Computed properties of CdLaYAl (F-43m)

This crystal was built from MgLaYAl (F-43m) by replacing Mg by Cd.

We optimised the atoms and lattice with plane-wave r2SCAN in our DFT code, keeping the symmetry. For comparison we relaxed it with the hybrid HSE06 (our DFT code), PBEsol (our DFT code) and the machine-learned potential PET-MAD-S 1.6.

Computing times, on virtual CPUs of a shared AMD EPYC server
Method | k-points | One run
r2SCAN (our DFT code) | 9×9×9 | 31 s on 1 CPU
r2SCAN (VASP) | 9×9×9 | not given
PBEsol (our DFT code) | 9×9×9 | 23 s on 1 CPU
SCAN (GPAW) | 9×9×9 | not given
r2SCAN-L (VASP) | 9×9×9 | not given
HSE06 (our DFT code) | 7×7×7 | 50 s on 4 CPUs
PET-MAD-S 1.6 | n/a | under 1 s on 1 CPU
One run is the wall time to compute the 4-atom cell from scratch, at fixed geometry with those k-points, plus any analysis of its bands, orbitals and charges, which differs between methods.

HSE06 tends to make a metal's bands too wide and its moments too large, so a GGA is often nearer to measurement. The density of states is a broadened average over interpolated bands, and can be 20% or more from the value at the Fermi level itself.

The crystal is cubic (F-43m). Its primitive cell in POSCAR format:
CdLaYAl
1.0
0 3.7833 3.7833
3.7833 0 3.7833
3.7833 3.7833 0
Cd Al Y La
1 1 1 1
Direct
0.75 0.75 0.75
0.25 0.25 0.25
0.5 0.5 0.5
0 0 0

Property | Method and value
Formation energy (eV/atom) | r2SCAN gives −0.401, HSE06 gives −0.427, PBEsol gives −0.350, PET-MAD-S 1.6 gives −0.453
Volume per atom (Å³) | r2SCAN gives 27.08, HSE06 gives 27.14, PBEsol gives 26.01, PET-MAD-S 1.6 gives 26.88
Bulk modulus (GPa) | HSE06 gives 57, PBEsol gives 59, PET-MAD-S 1.6 gives 56
Density of states at E_F (states/eV per atom) | r2SCAN gives 0.71, HSE06 gives 0.55, PBEsol gives 0.88
Shear modulus (GPa) | HSE06 gives 34, PBEsol gives 30, PET-MAD-S 1.6 gives 27
Debye temperature from elasticity (K) | HSE06 gives 272, PBEsol gives 255, PET-MAD-S 1.6 gives 241

It has no band gap in r2SCAN, and the states at the Fermi level are mainly Y d and La d. It has none in HSE06 either.

At 0 K, r2SCAN finds no imaginary vibration at the zone centre.